Monoclinic FeNi4W3O16 from first principles

The starting structure is that of Cd4W3MoO16 (C2), with Mo replaced by Fe, and Cd replaced by Ni.

Method
VASP relaxed the atoms and the lattice in PBE+U, with PBE PAW potentials (O, Fe_pv, Ni_pv, W_sv), a 520 eV cutoff, Gaussian smearing of 0.05 eV, U = 5.3 eV on Fe d, U = 6.2 eV on Ni d, U = 6.2 eV on W d and 3×3×5 k-points along the computed cell's own vectors. r2SCAN was run once at that geometry, with no U, from the same starting spins. The spins are collinear and spin–orbit coupling is left out, so no moment has an orbital part. An atom's moment is the part within a sphere round it, so the atoms' moments needn't add up to the cell's. In a test, such moments on V to Ni lay typically 0.2 to 0.4 μB from measured ordered moments. In a test, a search of spin orders like the one below ended with antiparallel spins for three in four known antiferromagnets, and with parallel ones for seven in eight ferromagnets.

Computing times, on virtual CPUs of a shared server
Method | k-points | Work | Runs | Total CPU time
PBE+U (VASP) | 3×3×5 | 1 cell of 24 atoms, relaxed | 12 | 8 h
r2SCAN (VASP) | 3×3×5 | 1 cell of 24 atoms, fixed geometry | 1 | 71 min
A total includes any relaxation, mostly from another method's geometry, and further runs for band edges, spin states, other properties or references, whose cells and meshes can differ.

In a metal, r2SCAN tends to overstate moments. The PBE+U formation energy is against the pure elements, each relaxed by the same method but with no U on Fe, Ni or W. It includes the fitted corrections of Wang et al. (2021) that the Materials Project uses: −0.687 eV for each O, −2.256 eV for each Fe, −2.541 eV for each Ni and −4.438 eV for each W. In a test on known compounds, such values lay typically 0.05 eV per atom from measured enthalpies, and over 0.18 in one case of ten. It doesn't show whether the crystal is stable against other compounds.

Structure
The crystal is monoclinic, C2 (No. 5), with a = 9.219 Å, b = 11.355 Å, c = 5.021 Å, β = 91.1°. These and the sites are of the conventional cell, and the computed one has 24 atoms.

Element | Site | Position | Spin moment in PBE+U (μB) | Spin moment in r2SCAN (μB)
O | 4c | 0.1335, 0.3127, 0.1496 | 0.03 | 0.08
O | 4c | 0.1290, 0.8122, 0.1552 | 0.04 | 0.09
O | 4c | 0.3747, 0.1842, 0.3475 | 0.27 | 0.42
O | 4c | 0.1324, 0.1898, 0.6542 | 0.04 | 0.08
O | 4c | 0.1107, 0.0570, 0.1803 | 0.02 | 0.06
O | 4c | 0.1061, 0.5571, 0.1806 | 0.11 | 0.22
O | 4c | 0.3891, 0.4466, 0.3194 | 0.02 | 0.05
O | 4c | 0.1114, 0.4459, 0.6784 | −0.02 | 0.05
Fe | 2b | 0, 0.5748, 1/2 | 3.35 | 2.52
Ni | 4c | 0.2552, 0.3244, 0.4963 | 1.78 | 1.70
Ni | 4c | 0.2584, 0.1722, 0.0019 | 1.79 | 1.74
W | 2a | 0, 0.4172, 0 | 0.08 | 0.05
W | 2a | 0, 0.9160, 0 | 0.08 | 0.06
W | 2b | 0, 0.0881, 1/2 | 0.07 | 0.06

Results
Net spin moment of the 24-atom cell: PBE+U gives 12.00 μB, r2SCAN gives 11.99 μB
Formation energy: PBE+U gives −1.651 eV/atom
Volume: PBE+U gives 10.95 Å³ per atom

In PBE+U the state given has parallel spins, and no gap or one of under 0.1 eV. Its spins started with sizes of 5 μB on Fe, 3 μB on Ni and 0.6 μB on W. The crystal was first relaxed from a start with parallel spins, and two other patterns of signs were then tried at that geometry. The first state is the one given. The nearest other had antiparallel spins that don't cancel, with a net moment of 2.00 μB for this cell, and lay 14 meV per atom of Fe or Ni above it. An order that wasn't tried may lie lower. The relaxation kept the symmetry of the atoms and their starting spins. Any distortions of under 0.02 Å were then averaged out. r2SCAN reached another spin state than PBE+U did.